Relaxed structures: Y4Ag2InGa

Films of Y4Ag2InGa with (11-20) faces were cut to different thicknesses. Each has the bulk's composition, and bare surfaces. Indices refer to the conventional cell of the ordered crystal (R-3m). On the cubic axes of the simpler crystal in which Ga and In aren't told apart, (11-20) is of the type {110}. The in-plane lattice was held at the bulk's, and all atoms relaxed.

Y4Ag2InGa (R-3m), relaxed in r2SCAN+D3(BJ)-ATM:
{"group": "R-3m", "cell": {"a": 5.149, "c": 25.171}, "sites": [["Ag", "6c", 0, 0, 0.2544], ["Ga", "3b", 0, 0, 0.5], ["In", "3a", 0, 0, 0], ["Y", "6c", 0, 0, 0.1288], ["Y", "6c", 0, 0, 0.3791]]}

The (11-20) surface of Y4Ag2InGa (R-3m), 5.1 Å film, relaxed in r2SCAN:
16
Lattice="8.9389 -0.0003 0 -2.991 8.4423 0 0 0 15.5561" pbc="T T F"
In -1.496 4.221 6.332
Y 7.366 0.959 6.46
Y 4.434 3.044 6.469
Y 1.513 5.398 6.469
Y -1.418 7.483 6.46
Ga 4.469 0 6.643
Ag 1.4 2.164 6.768
Ag 4.548 6.278 6.768
Ag 6.043 2.057 8.788
Ag -0.096 6.385 8.788
Ga 2.974 4.221 8.913
Y 3.009 1.177 9.087
Y 0.077 3.261 9.096
Y 5.87 5.181 9.096
Y 2.939 7.265 9.087
In 0 0 9.224

The (11-20) surface of Y4Ag2InGa (R-3m), 5.1 Å film, relaxed in PBEsol:
16
Lattice="8.8382 0 0 -2.9571 8.3463 0 0 0 15.5561" pbc="T T F"
Y 7.298 0.939 6.449
In -1.479 4.173 6.396
Y -1.416 7.407 6.449
Y 4.373 3.021 6.479
Y 1.508 5.325 6.479
Ga 4.419 0 6.662
Ag 1.383 2.143 6.817
Ag 4.498 6.203 6.817
Ag 5.977 2.03 8.739
Ag -0.096 6.317 8.739
Ga 2.941 4.173 8.894
Y 2.987 1.152 9.078
Y 0.062 3.234 9.107
Y 5.819 5.112 9.107
Y 2.894 7.194 9.078
In 0 0 9.16

The (11-20) surface of Y4Ag2InGa (R-3m), 5.1 Å film, relaxed in r2SCAN+D3(BJ)-ATM:
16
Lattice="8.9013 0 0 -2.9782 8.406 0 0 0 15.5561" pbc="T T F"
Y 7.337 0.949 6.436
In -1.489 4.203 6.352
Y -1.414 7.457 6.436
Y 4.411 3.031 6.456
Y 1.513 5.375 6.456
Ga 4.451 0 6.649
Ag 1.388 2.16 6.782
Ag 4.535 6.246 6.782
Ag 6.025 2.043 8.774
Ag -0.101 6.363 8.774
Ga 2.962 4.203 8.907
Y 3.002 1.172 9.1
Y 0.075 3.254 9.12
Y 5.848 5.152 9.12
Y 2.921 7.234 9.1
In 0 0 9.205

The (11-20) surface of Y4Ag2InGa (R-3m), 7.7 Å film, relaxed in r2SCAN:
24
Lattice="8.9389 -0.0003 0 -2.991 8.4423 0 0 0 18.1122" pbc="T T F"
In -1.496 4.221 6.244
Y 7.34 0.99 6.429
Y -1.392 7.452 6.429
Ga 4.469 0 6.485
Y 4.42 3.069 6.536
Y 1.528 5.373 6.536
Ag 1.411 2.145 6.723
Ag 4.537 6.297 6.723
In 0 0 9.056
Y 3.04 1.094 9.056
Ag 6.122 2.057 9.056
Y 0.023 3.251 9.056
Ga 2.974 4.221 9.056
Y 5.925 5.191 9.056
Ag -0.175 6.385 9.056
Y 2.908 7.348 9.056
Ag 1.411 2.145 11.389
Ag 4.537 6.297 11.389
Ga 4.469 0 11.627
Y 4.42 3.069 11.576
Y 1.528 5.373 11.576
Y 7.34 0.99 11.683
Y -1.392 7.452 11.683
In -1.496 4.221 11.868

The (11-20) surface of Y4Ag2InGa (R-3m), 7.7 Å film, relaxed in PBEsol:
24
Lattice="8.8382 0 0 -2.9571 8.3463 0 0 0 18.1122" pbc="T T F"
In -1.479 4.173 6.286
Ga 4.419 0 6.517
Y 7.271 0.977 6.458
Y -1.39 7.37 6.458
Y 4.368 3.043 6.572
Y 1.513 5.303 6.572
Ag 1.399 2.117 6.764
Ag 4.482 6.23 6.764
In 0 0 9.056
Y 3.01 1.082 9.056
Ag 6.063 2.014 9.056
Y 0.016 3.221 9.056
Ga 2.941 4.173 9.056
Y 5.866 5.125 9.056
Ag -0.182 6.333 9.056
Y 2.871 7.264 9.056
Ag 1.399 2.117 11.349
Ag 4.482 6.23 11.349
Y 4.368 3.043 11.54
Y 1.513 5.303 11.54
Ga 4.419 0 11.596
Y 7.271 0.977 11.654
Y -1.39 7.37 11.654
In -1.479 4.173 11.826

The (11-20) surface of Y4Ag2InGa (R-3m), 7.7 Å film, relaxed in r2SCAN+D3(BJ)-ATM:
24
Lattice="8.9013 0 0 -2.9782 8.406 0 0 0 18.1122" pbc="T T F"
In -1.489 4.203 6.25
Y 7.312 0.984 6.428
Y -1.389 7.422 6.428
Ga 4.451 0 6.491
Y 4.399 3.057 6.535
Y 1.524 5.349 6.535
Ag 1.403 2.136 6.731
Ag 4.52 6.27 6.731
In 0 0 9.056
Y 3.029 1.092 9.056
Ag 6.098 2.041 9.056
Y 0.021 3.241 9.056
Ga 2.962 4.203 9.056
Y 5.902 5.165 9.056
Ag -0.175 6.365 9.056
Y 2.894 7.314 9.056
Ag 1.403 2.136 11.382
Ag 4.52 6.27 11.382
Ga 4.451 0 11.621
Y 4.399 3.057 11.577
Y 1.524 5.349 11.577
Y 7.312 0.984 11.684
Y -1.389 7.422 11.684
In -1.489 4.203 11.862

The (11-20) surface of Y4Ag2InGa (R-3m), 10.2 Å film, relaxed in r2SCAN:
32
Lattice="8.9389 -0.0003 0 -2.991 8.4423 0 0 0 20.6684" pbc="T T F"
In -1.496 4.221 6.213
Y 7.313 1.008 6.403
Y -1.365 7.434 6.403
Ga 4.469 0 6.494
Y 4.43 3.055 6.5
Y 1.518 5.387 6.5
Ag 1.432 2.128 6.707
Ag 4.516 6.313 6.707
In 0 0 8.975
Y 0.039 3.237 9.041
Ga 2.974 4.221 8.99
Y 5.909 5.205 9.041
Y 3.046 1.092 9.11
Ag 6.098 2.067 9.06
Ag -0.15 6.375 9.06
Y 2.902 7.35 9.11
Y 7.404 0.984 11.627
Ag 1.345 2.154 11.608
Y 4.397 3.129 11.559
Y 1.551 5.313 11.559
Ag 4.603 6.288 11.608
Y -1.457 7.458 11.627
Ga 4.469 0 11.679
In -1.496 4.221 11.693
Ag 6.011 2.092 13.961
Ag -0.064 6.35 13.961
Y 3.013 1.166 14.168
Ga 2.974 4.221 14.174
Y 2.935 7.276 14.168
Y 0.13 3.212 14.266
Y 5.817 5.23 14.266
In 0 0 14.456

The (11-20) surface of Y4Ag2InGa (R-3m), 10.2 Å film, relaxed in PBEsol:
32
Lattice="8.8382 0 0 -2.9571 8.3463 0 0 0 20.6684" pbc="T T F"
In -1.479 4.173 6.29
Y 7.246 0.99 6.427
Y -1.365 7.356 6.427
Y 4.374 3.029 6.541
Y 1.507 5.317 6.541
Ga 4.419 0 6.56
Ag 1.416 2.103 6.769
Ag 4.465 6.244 6.769
In 0 0 8.968
Ag 6.037 2.026 9.038
Ga 2.941 4.173 8.992
Ag -0.155 6.321 9.038
Y 3.01 1.084 9.137
Y 0.035 3.205 9.074
Y 5.846 5.141 9.074
Y 2.871 7.262 9.137
Y 4.349 3.089 11.532
Y 1.532 5.257 11.532
Y 7.324 0.968 11.595
Ag 1.323 2.147 11.631
Ag 4.558 6.199 11.631
Y -1.443 7.378 11.595
Ga 4.419 0 11.677
In -1.479 4.173 11.7
Ag 5.943 2.071 13.899
Ag -0.062 6.276 13.899
Y 2.986 1.144 14.127
Ga 2.941 4.173 14.109
Y 2.895 7.202 14.127
Y 0.114 3.183 14.241
Y 5.767 5.163 14.241
In 0 0 14.379

The (11-20) surface of Y4Ag2InGa (R-3m), 10.2 Å film, relaxed in r2SCAN+D3(BJ)-ATM:
32
Lattice="8.9013 0 0 -2.9782 8.406 0 0 0 20.6684" pbc="T T F"
In -1.489 4.203 6.228
Y 7.286 1 6.403
Y -1.363 7.406 6.403
Ga 4.451 0 6.508
Y 4.408 3.044 6.504
Y 1.515 5.362 6.504
Ag 1.423 2.121 6.72
Ag 4.5 6.285 6.72
In 0 0 8.974
Y 0.038 3.225 9.049
Ga 2.962 4.203 8.991
Y 5.885 5.181 9.049
Y 3.034 1.088 9.116
Ag 6.073 2.055 9.059
Ag -0.15 6.351 9.059
Y 2.889 7.318 9.116
Y 7.374 0.978 11.619
Ag 1.339 2.147 11.61
Y 4.378 3.115 11.552
Y 1.545 5.291 11.552
Ag 4.584 6.259 11.61
Y -1.451 7.428 11.619
Ga 4.451 0 11.677
In -1.489 4.203 11.694
Ag 5.989 2.082 13.948
Ag -0.066 6.324 13.948
Y 3.004 1.159 14.164
Ga 2.962 4.203 14.16
Y 2.919 7.247 14.164
Y 0.126 3.203 14.266
Y 5.797 5.203 14.266
In 0 0 14.44

The (11-20) surface of Y4Ag2InGa (R-3m), 12.8 Å film, relaxed in r2SCAN:
40
Lattice="8.9389 -0.0003 0 -2.991 8.4423 0 0 0 23.2245" pbc="T T F"
In -1.496 4.221 6.239
Y 7.325 0.995 6.393
Y -1.377 7.447 6.393
Ga 4.469 0 6.502
Y 4.41 3.067 6.493
Y 1.538 5.375 6.493
Ag 1.429 2.123 6.689
Ag 4.519 6.319 6.689
In 0 0 8.968
Ag 6.088 2.089 8.998
Y 0.059 3.225 9.018
Ga 2.974 4.221 8.997
Y 5.889 5.217 9.018
Ag -0.14 6.353 8.998
Y 3.044 1.101 9.087
Y 2.904 7.341 9.087
Ga 4.469 0 11.612
Y 7.387 1.001 11.612
Ag 1.365 2.142 11.612
Y 4.385 3.143 11.612
In -1.496 4.221 11.612
Y 1.563 5.299 11.612
Ag 4.582 6.3 11.612
Y -1.439 7.441 11.612
Y 3.044 1.101 14.138
Y 2.904 7.341 14.138
Ag 6.088 2.089 14.227
Y 0.059 3.225 14.206
Ga 2.974 4.221 14.227
Y 5.889 5.217 14.206
Ag -0.14 6.353 14.227
In 0 0 14.256
Ag 1.429 2.123 16.535
Ag 4.519 6.319 16.535
Ga 4.469 0 16.722
Y 4.41 3.067 16.731
Y 1.538 5.375 16.731
Y 7.325 0.995 16.831
Y -1.377 7.447 16.831
In -1.496 4.221 16.986

The (11-20) surface of Y4Ag2InGa (R-3m), 12.8 Å film, relaxed in PBEsol:
40
Lattice="8.8382 0 0 -2.9571 8.3463 0 0 0 23.2245" pbc="T T F"
In -1.479 4.173 6.318
Y 7.258 0.981 6.445
Y -1.377 7.365 6.445
Ga 4.419 0 6.566
Y 4.356 3.043 6.556
Y 1.526 5.304 6.556
Ag 1.417 2.094 6.759
Ag 4.465 6.252 6.759
In 0 0 8.995
Ag 6.031 2.049 9.01
Ga 2.941 4.173 9.025
Ag -0.15 6.298 9.01
Y 3.013 1.088 9.117
Y 0.054 3.195 9.053
Y 5.827 5.151 9.053
Y 2.869 7.258 9.117
Ga 4.419 0 11.612
Y 7.304 0.991 11.612
Ag 1.356 2.123 11.612
Y 4.341 3.102 11.612
In -1.479 4.173 11.612
Y 1.54 5.245 11.612
Ag 4.525 6.224 11.612
Y -1.423 7.356 11.612
Y 3.013 1.088 14.107
Y 2.869 7.258 14.107
In 0 0 14.229
Ag 6.031 2.049 14.214
Y 0.054 3.195 14.172
Ga 2.941 4.173 14.2
Y 5.827 5.151 14.172
Ag -0.15 6.298 14.214
Ag 1.417 2.094 16.466
Ag 4.465 6.252 16.466
Ga 4.419 0 16.659
Y 4.356 3.043 16.669
Y 1.526 5.304 16.669
Y 7.258 0.981 16.779
Y -1.377 7.365 16.779
In -1.479 4.173 16.906

The (11-20) surface of Y4Ag2InGa (R-3m), 12.8 Å film, relaxed in r2SCAN+D3(BJ)-ATM:
40
Lattice="8.9013 0 0 -2.9782 8.406 0 0 0 23.2245" pbc="T T F"
In -1.489 4.203 6.252
Y 7.296 0.991 6.401
Y -1.373 7.415 6.401
Ga 4.451 0 6.517
Y 4.391 3.054 6.501
Y 1.532 5.352 6.501
Ag 1.421 2.115 6.704
Ag 4.502 6.291 6.704
In 0 0 8.976
Ag 6.063 2.076 9.012
Y 0.058 3.214 9.027
Ga 2.962 4.203 9.005
Y 5.865 5.192 9.027
Ag -0.14 6.33 9.012
Y 3.032 1.097 9.096
Y 2.891 7.309 9.096
Ga 4.451 0 11.612
Y 7.356 0.995 11.612
Ag 1.357 2.134 11.612
Y 4.366 3.128 11.612
In -1.489 4.203 11.612
Y 1.557 5.278 11.612
Ag 4.567 6.272 11.612
Y -1.433 7.411 11.612
Y 3.032 1.097 14.128
Y 2.891 7.309 14.128
In 0 0 14.249
Ag 6.063 2.076 14.212
Y 0.058 3.214 14.197
Ga 2.962 4.203 14.22
Y 5.865 5.192 14.197
Ag -0.14 6.33 14.212
Ag 1.421 2.115 16.52
Ag 4.502 6.291 16.52
Ga 4.451 0 16.708
Y 4.391 3.054 16.723
Y 1.532 5.352 16.723
Y 7.296 0.991 16.823
Y -1.373 7.415 16.823
In -1.489 4.203 16.972
